Relaxed structures: MnFeNi

Shear strain was applied to MnFeNi between [0001] and [1-100]. The strain is the decrease of the right angle between them, in hundredths of a radian. Only the atoms relaxed in the strained cells.

MnFeNi (P3m1), relaxed in PBEsol (GPAW):
{"group": "P3m1", "cell": {"a": 2.435, "c": 5.998}, "sites": [["Fe", "1c", "2/3", "1/3", 0.6568], ["Mn", "1a", 0, 0, 0.3428], ["Ni", "1b", "1/3", "2/3", 0.0004]]}

MnFeNi (P3m1), relaxed in r2SCAN (GPAW):
{"group": "P3m1", "cell": {"a": 2.439, "c": 6.018}, "sites": [["Fe", "1c", "2/3", "1/3", 0.6562], ["Mn", "1a", 0, 0, 0.3436], ["Ni", "1b", "1/3", "2/3", 0.0002]]}

MnFeNi (P3m1), +1.8% shear strain between [0001] and [1-100], relaxed in PBEsol (GPAW):
{"group": "Cm", "cell": {"a": 4.218, "b": 2.435, "c": 5.999, "beta": 91.03}, "sites": [["Fe", "2a", 0.1688, 0.5, 0.6568], ["Mn", "2a", 0.3315, 0, 0.3428], ["Ni", "2a", 0.4997, 0.5, 0.0004]]}

MnFeNi (P3m1), +3.6% shear strain between [0001] and [1-100], relaxed in PBEsol (GPAW):
{"group": "Cm", "cell": {"a": 4.218, "b": 2.435, "c": 5.999, "beta": 92.06}, "sites": [["Fe", "2a", 0.1707, 0.5, 0.6567], ["Mn", "2a", 0.3298, 0, 0.3429], ["Ni", "2a", 0.4995, 0.5, 0.0004]]}

MnFeNi (P3m1), +5.4% shear strain between [0001] and [1-100], relaxed in PBEsol (GPAW):
{"group": "Cm", "cell": {"a": 4.219, "b": 2.435, "c": 6.001, "beta": 93.09}, "sites": [["Fe", "2a", 0.1725, 0.5, 0.6565], ["Mn", "2a", 0.3281, 0, 0.343], ["Ni", "2a", 0.4994, 0.5, 0.0004]]}

MnFeNi (P3m1), +5.4% shear strain between [0001] and [1-100], relaxed in r2SCAN (GPAW):
{"group": "Cm", "cell": {"a": 4.227, "b": 2.439, "c": 6.021, "beta": 93.09}, "sites": [["Fe", "2a", 0.1724, 0.5, 0.656], ["Mn", "2a", 0.3277, 0, 0.3438], ["Ni", "2a", 0.5, 0.5, 0.0002]]}
